Crystal record: LiTmSe2 (R-3m)

LiTmSe2 was derived from NaTmS2 (R-3m) by replacing S by Se, then replacing Na by Li.

How was it computed?
We optimised the atoms and lattice with plane-wave PBEsol in VASP, keeping the symmetry. For comparison we relaxed it with the machine-learned potential SevenNet-l3i5.

Computing times, on virtual CPUs of a shared AMD EPYC server
Method | k-points | One run
PBEsol (VASP) | 10×10×10 | 3.8 min on 4 CPUs
HSE06 (VASP) | 6×6×6 | 44 min on 16 CPUs
SevenNet-l3i5 | n/a | under 1 s on 1 CPU
One run is the wall time to compute the 4-atom cell from scratch, at fixed geometry with those k-points, plus any analysis of its bands, orbitals and charges, which differs between methods.

PBEsol: Without U the 4f levels lie too near the Fermi level. The Fermi velocity is from interpolated bands, which at times puts it 10 to 20% too low. The density of states is a broadened average over interpolated bands, and can be 20% or more from the value at the Fermi level itself. The spins were started parallel, and another order may lie lower.

What does the calculation predict?
Property | PBEsol | SevenNet-l3i5
Formation energy (eV/atom) | −1.541 | −1.692
Spin moment per atom (μB) | 0.45 | n/a
Volume per atom (Å³) | 21.78 | 22.75
Bulk modulus (GPa) | n/a | 40
Density of states at E_F (states/eV per atom) | 2.31 | n/a
Mean Fermi velocity (10⁵ m/s) | 0.7 | n/a

It has no band gap in PBEsol, and the states at the Fermi level are mainly Tm f.

What is known of its stability?
At 0 K, SevenNet-l3i5 finds no imaginary vibration in a supercell of 32 atoms.

Where are the atoms?
The crystal is trigonal (R-3m). Its primitive cell in fractional coordinates:
a, b, c = 3.997, 3.997, 6.706 Å; α, β, γ = 107.34°, 107.34°, 60°
Li 0 0 0
Se 0.2515 0.2515 0.7545
Se 0.7485 0.7485 0.2455
Tm 0.5 0.5 0.5